Relaxed structures: YScAuAg

One point defect at a time was put into YScAuAg: Sc vacancy; Sc-on-Au antisite; O interstitial. The perfect cell has 32 atoms. Its lattice was held, and the atoms relaxed.

YScAuAg (F-43m), relaxed in PBEsol:
{"group": "F-43m", "cell": {"a": 6.941}, "sites": [["Ag", "4d", 0.25, 0.25, 0.75], ["Au", "4c", 0.25, 0.25, 0.25], ["Sc", "4b", 0, 0, 0.5], ["Y", "4a", 0, 0, 0]]}

YScAuAg (F-43m), relaxed in r2SCAN+D3(BJ)-ATM:
{"group": "F-43m", "cell": {"a": 6.98}, "sites": [["Ag", "4d", 0.25, 0.25, 0.75], ["Au", "4c", 0.25, 0.25, 0.25], ["Sc", "4b", 0, 0, 0.5], ["Y", "4a", 0, 0, 0]]}

A neutral Sc vacancy in YScAuAg (F-43m), 32-atom cell, relaxed in r2SCAN:
{"group": "F-43m", "cell": {"a": 14.014}, "sites": [["Ag", "16e", 0.1179, 0.1179, 0.6179], ["Ag", "16e", 0.1285, 0.1285, 0.1285], ["Au", "16e", 0.116, 0.116, 0.884], ["Au", "16e", 0.1295, 0.1295, 0.3705], ["Sc", "4c", 0.25, 0.25, 0.25], ["Sc", "24f", 0, 0, 0.2499], ["Y", "4a", 0, 0, 0], ["Y", "4b", 0, 0, 0.5], ["Y", "24g", 0.0114, 0.25, 0.75]]}

A neutral Sc vacancy in YScAuAg (F-43m), 32-atom cell, relaxed in PBEsol:
{"group": "F-43m", "cell": {"a": 13.881}, "sites": [["Ag", "16e", 0.1181, 0.1181, 0.6181], ["Ag", "16e", 0.1287, 0.1287, 0.1287], ["Au", "16e", 0.1164, 0.1164, 0.8836], ["Au", "16e", 0.1296, 0.1296, 0.3704], ["Sc", "4c", 0.25, 0.25, 0.25], ["Sc", "24f", 0, 0, 0.2499], ["Y", "4a", 0, 0, 0], ["Y", "4b", 0, 0, 0.5], ["Y", "24g", 0.0115, 0.25, 0.75]]}

A neutral Sc vacancy in YScAuAg (F-43m), 32-atom cell, relaxed in r2SCAN+D3(BJ)-ATM:
{"group": "F-43m", "cell": {"a": 13.959}, "sites": [["Ag", "16e", 0.1181, 0.1181, 0.6181], ["Ag", "16e", 0.1286, 0.1286, 0.1286], ["Au", "16e", 0.1162, 0.1162, 0.8838], ["Au", "16e", 0.1295, 0.1295, 0.3705], ["Sc", "4c", 0.25, 0.25, 0.25], ["Sc", "24f", 0, 0, 0.25], ["Y", "4a", 0, 0, 0], ["Y", "4b", 0, 0, 0.5], ["Y", "24g", 0.0116, 0.25, 0.75]]}

A neutral Sc-on-Au antisite in YScAuAg (F-43m), 32-atom cell, relaxed in r2SCAN:
{"group": "F-43m", "cell": {"a": 14.014}, "sites": [["Ag", "4c", 0.25, 0.25, 0.25], ["Ag", "4d", 0.25, 0.25, 0.75], ["Ag", "24f", 0, 0, 0.2351], ["Au", "4b", 0, 0, 0.5], ["Au", "24g", 0.0034, 0.25, 0.75], ["Sc", "4a", 0, 0, 0], ["Sc", "16e", 0.1231, 0.1231, 0.3769], ["Sc", "16e", 0.1303, 0.1303, 0.8697], ["Y", "16e", 0.122, 0.122, 0.622], ["Y", "16e", 0.1297, 0.1297, 0.1297]]}

A neutral Sc-on-Au antisite in YScAuAg (F-43m), 32-atom cell, relaxed in PBEsol:
{"group": "F-43m", "cell": {"a": 13.881}, "sites": [["Ag", "4c", 0.25, 0.25, 0.25], ["Ag", "4d", 0.25, 0.25, 0.75], ["Ag", "24f", 0, 0, 0.2373], ["Au", "4b", 0, 0, 0.5], ["Au", "24g", 0.0027, 0.25, 0.75], ["Sc", "4a", 0, 0, 0], ["Sc", "16e", 0.1235, 0.1235, 0.3765], ["Sc", "16e", 0.1295, 0.1295, 0.8705], ["Y", "16e", 0.1224, 0.1224, 0.6224], ["Y", "16e", 0.129, 0.129, 0.129]]}

A neutral Sc-on-Au antisite in YScAuAg (F-43m), 32-atom cell, relaxed in r2SCAN+D3(BJ)-ATM:
{"group": "F-43m", "cell": {"a": 13.959}, "sites": [["Ag", "4c", 0.25, 0.25, 0.25], ["Ag", "4d", 0.25, 0.25, 0.75], ["Ag", "24f", 0, 0, 0.2354], ["Au", "4b", 0, 0, 0.5], ["Au", "24g", 0.0031, 0.25, 0.75], ["Sc", "4a", 0, 0, 0], ["Sc", "16e", 0.1232, 0.1232, 0.3768], ["Sc", "16e", 0.1303, 0.1303, 0.8697], ["Y", "16e", 0.1221, 0.1221, 0.6221], ["Y", "16e", 0.1295, 0.1295, 0.1295]]}
